Relaxed structures: In3Ga

Biaxial strain was applied to In3Ga in the (100) plane. Positive strain is tensile. Indices refer to the conventional cell of the ordered crystal (Cmmm). On the cubic axes of the simpler crystal in which Ga and In aren't told apart, (100) is of the type {110}. The atoms and the rest of the lattice relaxed, so that the only stress is the imposed one.

In3Ga (Cmmm), relaxed in r2SCAN (VASP):
{"group": "Cmmm", "cell": {"a": 6.301, "b": 9.585, "c": 3.223}, "sites": [["Ga", "2a", 0, 0, 0], ["In", "2b", 0, 0.5, 0], ["In", "4f", 0.25, 0.25, 0.5]]}

In3Ga (Cmmm), relaxed in PBEsol (GPAW):
{"group": "Cmmm", "cell": {"a": 6.253, "b": 9.442, "c": 3.181}, "sites": [["Ga", "2a", 0, 0, 0], ["In", "2b", 0, 0.5, 0], ["In", "4f", 0.25, 0.25, 0.5]]}

In3Ga (Cmmm), -1.5% biaxial strain in the (100) plane, relaxed in r2SCAN (VASP):
{"group": "Cmmm", "cell": {"a": 6.385, "b": 9.447, "c": 3.174}, "sites": [["Ga", "2a", 0, 0, 0], ["In", "2b", 0, 0.5, 0], ["In", "4f", 0.25, 0.25, 0.5]]}

In3Ga (Cmmm), -1.5% biaxial strain in the (100) plane, relaxed in PBEsol (GPAW):
{"group": "Cmmm", "cell": {"a": 6.342, "b": 9.308, "c": 3.131}, "sites": [["Ga", "2a", 0, 0, 0], ["In", "2b", 0, 0.5, 0], ["In", "4f", 0.25, 0.25, 0.5]]}

In3Ga (Cmmm), -3% biaxial strain in the (100) plane, relaxed in r2SCAN (VASP) (doubtful):
{"group": "Cmmm", "cell": {"a": 6.601, "b": 9.304, "c": 3.125}, "sites": [["Ga", "2a", 0, 0, 0], ["In", "2b", 0, 0.5, 0], ["In", "4f", 0.25, 0.25, 0.5]]}

In3Ga (Cmmm), -3% biaxial strain in the (100) plane, relaxed in PBEsol (GPAW):
{"group": "Cmmm", "cell": {"a": 6.524, "b": 9.166, "c": 3.083}, "sites": [["Ga", "2a", 0, 0, 0], ["In", "2b", 0, 0.5, 0], ["In", "4f", 0.25, 0.25, 0.5]]}

In3Ga (Cmmm), -4.5% biaxial strain in the (100) plane, relaxed in r2SCAN (VASP):
{"group": "Cmmm", "cell": {"a": 6.884, "b": 9.16, "c": 3.077}, "sites": [["Ga", "2a", 0, 0, 0], ["In", "2b", 0, 0.5, 0], ["In", "4f", 0.25, 0.25, 0.5]]}

In3Ga (Cmmm), -4.5% biaxial strain in the (100) plane, relaxed in PBEsol (GPAW):
{"group": "Cmmm", "cell": {"a": 6.761, "b": 9.024, "c": 3.036}, "sites": [["Ga", "2a", 0, 0, 0], ["In", "2b", 0, 0.5, 0], ["In", "4f", 0.25, 0.25, 0.5]]}

In3Ga (Cmmm), -4.5% biaxial strain in the (100) plane, other dimensions held, relaxed in r2SCAN (VASP):
{"group": "Cmmm", "cell": {"a": 6.296, "b": 9.16, "c": 3.077}, "sites": [["Ga", "2a", 0, 0, 0], ["In", "2b", 0, 0.5, 0], ["In", "4f", 0.25, 0.25, 0.5]]}

In3Ga (Cmmm), -4.5% biaxial strain in the (100) plane, other dimensions held, relaxed in PBEsol (GPAW):
{"group": "Cmmm", "cell": {"a": 6.252, "b": 9.024, "c": 3.036}, "sites": [["Ga", "2a", 0, 0, 0], ["In", "2b", 0, 0.5, 0], ["In", "4f", 0.25, 0.25, 0.5]]}
